Relaxed structures: TaPd2Au

In TaPd2Au, a fraction x of the Pd atoms was replaced by Ni. Every composition used one cell of 8 atoms with 4 of these sites, and the atoms and the lattice relaxed.

TaPd2Au (Fmmm), relaxed in r2SCAN (our DFT code):
{"group": "Fmmm", "cell": {"a": 5.601, "b": 5.602, "c": 8.052}, "sites": [["Au", "4b", 0, 0, 0.5], ["Pd", "8f", 0.25, 0.25, 0.25], ["Ta", "4a", 0, 0, 0]]}

TaPd2Au (Fmmm), relaxed in PBEsol (our DFT code):
{"group": "Fmmm", "cell": {"a": 5.574, "b": 5.577, "c": 7.984}, "sites": [["Au", "4b", 0, 0, 0.5], ["Pd", "8f", 0.25, 0.25, 0.25], ["Ta", "4a", 0, 0, 0]]}

TaPd2Au (Fmmm), relaxed in BEEF-vdW (VASP):
{"group": "Fmmm", "cell": {"a": 5.679, "b": 5.682, "c": 8.145}, "sites": [["Au", "4b", 0, 0, 0.5], ["Pd", "8f", 0.25, 0.25, 0.25], ["Ta", "4a", 0, 0, 0]]}

TaPd2Au (Fmmm), relaxed in HSE06 (our DFT code):
{"group": "Fmmm", "cell": {"a": 5.591, "b": 5.604, "c": 8.028}, "sites": [["Au", "4b", 0, 0, 0.5], ["Pd", "8f", 0.25, 0.25, 0.25], ["Ta", "4a", 0, 0, 0]]}

Ta2NiPd3Au2 (C222), relaxed in PBEsol (our DFT code):
{"group": "C222", "cell": {"a": 5.54, "b": 7.851, "c": 5.547}, "sites": [["Au", "4k", 0.25, 0.25, 0.2423], ["Ni", "2b", 0, 0.5, 0], ["Pd", "2a", 0, 0, 0], ["Pd", "2c", 0, 0.5, 0.5], ["Pd", "2d", 0, 0, 0.5], ["Ta", "4k", 0.25, 0.25, 0.7515]]}

Ta2NiPd3Au2 (C222), relaxed in BEEF-vdW (VASP):
{"group": "C222", "cell": {"a": 5.643, "b": 8.003, "c": 5.65}, "sites": [["Au", "4k", 0.25, 0.25, 0.2423], ["Ni", "2b", 0, 0.5, 0], ["Pd", "2a", 0, 0, 0], ["Pd", "2c", 0, 0.5, 0.5], ["Pd", "2d", 0, 0, 0.5], ["Ta", "4k", 0.25, 0.25, 0.752]]}

TaNiPdAu (F222), relaxed in r2SCAN (our DFT code):
{"group": "F222", "cell": {"a": 5.529, "b": 5.531, "c": 7.763}, "sites": [["Au", "4b", 0, 0, 0.5], ["Ni", "4c", 0.25, 0.25, 0.25], ["Pd", "4d", 0.25, 0.25, 0.75], ["Ta", "4a", 0, 0, 0]]}

TaNiPdAu (started in F222), relaxed in PBEsol (our DFT code):
{"group": "I-4m2", "cell": {"a": 3.892, "c": 7.714}, "sites": [["Au", "2b", 0, 0, 0.5], ["Ni", "2d", 0, 0.5, 0.75], ["Pd", "2c", 0, 0.5, 0.25], ["Ta", "2a", 0, 0, 0]]}

TaNiPdAu (started in F222), relaxed in BEEF-vdW (VASP):
{"group": "I-4m2", "cell": {"a": 3.962, "c": 7.863}, "sites": [["Au", "2b", 0, 0, 0.5], ["Ni", "2c", 0, 0.5, 0.25], ["Pd", "2d", 0, 0.5, 0.75], ["Ta", "2a", 0, 0, 0]]}

TaNiPdAu (F222), relaxed in HSE12s (our DFT code):
{"group": "F222", "cell": {"a": 5.514, "b": 5.521, "c": 7.732}, "sites": [["Au", "4b", 0, 0, 0.5], ["Ni", "4d", 0.25, 0.25, 0.75], ["Pd", "4c", 0.25, 0.25, 0.25], ["Ta", "4a", 0, 0, 0]]}

TaNiPdAu (F222), relaxed in HSE06 (our DFT code):
{"group": "F222", "cell": {"a": 5.517, "b": 5.522, "c": 7.761}, "sites": [["Au", "4b", 0, 0, 0.5], ["Ni", "4d", 0.25, 0.25, 0.75], ["Pd", "4c", 0.25, 0.25, 0.25], ["Ta", "4a", 0, 0, 0]]}

Ta2Ni3PdAu2 (C222), relaxed in PBEsol (our DFT code):
{"group": "C222", "cell": {"a": 5.502, "b": 7.433, "c": 5.522}, "sites": [["Au", "4k", 0.25, 0.25, 0.26], ["Ni", "2b", 0, 0.5, 0], ["Ni", "2c", 0, 0.5, 0.5], ["Ni", "2d", 0, 0, 0.5], ["Pd", "2a", 0, 0, 0], ["Ta", "4k", 0.25, 0.25, 0.7482]]}

Ta2Ni3PdAu2 (C222), relaxed in BEEF-vdW (VASP):
{"group": "C222", "cell": {"a": 5.606, "b": 7.551, "c": 5.628}, "sites": [["Au", "4k", 0.25, 0.25, 0.2601], ["Ni", "2b", 0, 0.5, 0], ["Ni", "2c", 0, 0.5, 0.5], ["Ni", "2d", 0, 0, 0.5], ["Pd", "2a", 0, 0, 0], ["Ta", "4k", 0.25, 0.25, 0.7476]]}

TaNi2Au (Fmmm), relaxed in r2SCAN (our DFT code):
{"group": "Fmmm", "cell": {"a": 5.573, "b": 5.584, "c": 7.054}, "sites": [["Au", "4b", 0, 0, 0.5], ["Ni", "8f", 0.25, 0.25, 0.25], ["Ta", "4a", 0, 0, 0]]}

TaNi2Au (started in Fmmm), relaxed in PBEsol (our DFT code):
{"group": "I4/mmm", "cell": {"a": 3.911, "c": 7.087}, "sites": [["Au", "2b", 0, 0, 0.5], ["Ni", "4d", 0, 0.5, 0.25], ["Ta", "2a", 0, 0, 0]]}

TaNi2Au (Fmmm), relaxed in BEEF-vdW (VASP):
{"group": "Fmmm", "cell": {"a": 5.638, "b": 5.65, "c": 7.172}, "sites": [["Au", "4b", 0, 0, 0.5], ["Ni", "8f", 0.25, 0.25, 0.25], ["Ta", "4a", 0, 0, 0]]}
